Trigonal SrBiSbO6 from first principles

SrBiSbO6 was built from SrSb2O6 (P-31m) by replacing 50% of the Sb by Bi in an ordered pattern.

Structure relaxed by PBEsol in a DFT program. Also run on that structure: the hybrid HSEsol. Relaxed separately: the machine-learned potential SevenNet-l3i5.

Computing times, on virtual CPUs of a shared Intel Xeon (Granite Rapids) server
Method | k-points | One run
PBEsol | 6×6×5 | 21 s on 1 CPU
r2SCAN+rVV10 | 6×6×5 | 34 s on 1 CPU
HSEsol | 3×3×3 | 53 s on 1 CPU
SevenNet-l3i5 | n/a | under 1 s on 1 CPU
One run is the wall time to compute the 9-atom cell from scratch, at fixed geometry with those k-points, plus any analysis of its bands, orbitals and charges, which differs between methods.

Spin-orbit coupling is left out of the properties listed below, though the crystal holds Bi.

The crystal is trigonal (P312). Its primitive cell in JSON:
{"lattice_angstrom": [[5.4387, 0.0, 0.0], [-2.7194, 4.7101, 0.0], [0.0, 0.0, 5.3511]], "species": ["O", "O", "O", "O", "O", "O", "Sr", "Bi", "Sb"], "fractional": [[0.3802, 0.3655, 0.7137], [0.6345, 0.0147, 0.7137], [0.9853, 0.6198, 0.7137], [0.3802, 0.0147, 0.2863], [0.9853, 0.3655, 0.2863], [0.6345, 0.6198, 0.2863], [0.0, 0.0, 0.0], [0.3333, 0.6667, 0.5], [0.6667, 0.3333, 0.5]]}

At 0 K, PBEsol finds no imaginary vibration at the zone centre. Its PBEsol energy of mixing from SrSb2O6 and SrBi2O6 in the P-31m structure is +3 meV/atom.

Property | Method and value
Band gap (eV) | PBEsol gives 1.76, HSEsol gives 3.20
Formation energy (eV/atom) | PBEsol gives −1.685, SevenNet-l3i5 gives −1.641
Volume per atom (Å³) | PBEsol gives 15.23, SevenNet-l3i5 gives 15.95
Bulk modulus (GPa) | PBEsol gives 87, SevenNet-l3i5 gives 78

In PBEsol the gap is indirect; the valence edge is mainly O p; the conduction edge is mainly O p and Bi s.